Crystal record: CuNbO2S (Cc)

This crystal was built from LiNbO2S (Cc; itself made from LiNbO3 by substitution) by replacing Li by Cu.

The geometry is from PBEsol (VASP, 520 eV cutoff) under symmetry constraints. Single-point runs followed with r2SCAN (VASP).

Computing times, on virtual CPUs of a shared server
Method | k-points | One run
PBEsol (VASP) | 6×6×5 | 4.4 min on 2 CPUs
r2SCAN (VASP) | 6×6×5 | 10 min on 4 CPUs
One run is the wall time to compute the 10-atom cell from scratch, at fixed geometry with those k-points, plus any analysis of its bands, orbitals and charges, which differs between methods.

The formation energy's elemental references include the S8 molecule.

Property | Method and value
Band gap (eV) | PBEsol gives 0.28, r2SCAN gives 0.41
Formation energy (eV/atom) | PBEsol gives −1.544
Volume per atom (Å³) | PBEsol gives 13.16

The machine-learned potential SevenNet-l3i5 has no result, as it relaxes the crystal to another structure.

data_CuNbO2S
_symmetry_space_group_name_H-M 'Cc'
_symmetry_Int_Tables_number 9
_cell_length_a 9.407
_cell_length_b 5.411
_cell_length_c 6.67
_cell_angle_alpha 90
_cell_angle_beta 129.19
_cell_angle_gamma 90
loop_
_atom_site_label
_atom_site_fract_x
_atom_site_fract_y
_atom_site_fract_z
Cu1 0.4603 0.2853 0.1935
O1 0.0169 0.1519 0.2811
O2 0.3178 0.075 0.2796
S1 0.2048 0.592 0.307
Nb1 0.2783 0.1602 0.5234

Nb has 4 O at 1.91 to 2.04 Å; Cu has 2 O at 2.04 to 2.10 and 2 S at 2.18 to 2.24 Å.